Relaxed structures: La2NiSiO6

In La2NiSiO6, every La atom was replaced by Y, Ce or Gd. Each began in the structure of La2NiSiO6, and the atoms and the lattice relaxed within its symmetry.

Y2NiSiO6 (P4/mmm), held on the lattice of La2NiSiO6, spin-polarized, relaxed in PBE (VASP):
{"group": "P4/mmm", "cell": {"a": 3.786, "c": 7.803}, "sites": [["Ni", "1a", 0, 0, 0], ["O", "2e", 0, 0.5, 0.5], ["O", "2f", 0, 0.5, 0], ["O", "2g", 0, 0, 0.2774], ["Si", "1b", 0, 0, 0.5], ["Y", "2h", 0.5, 0.5, 0.2297]]}
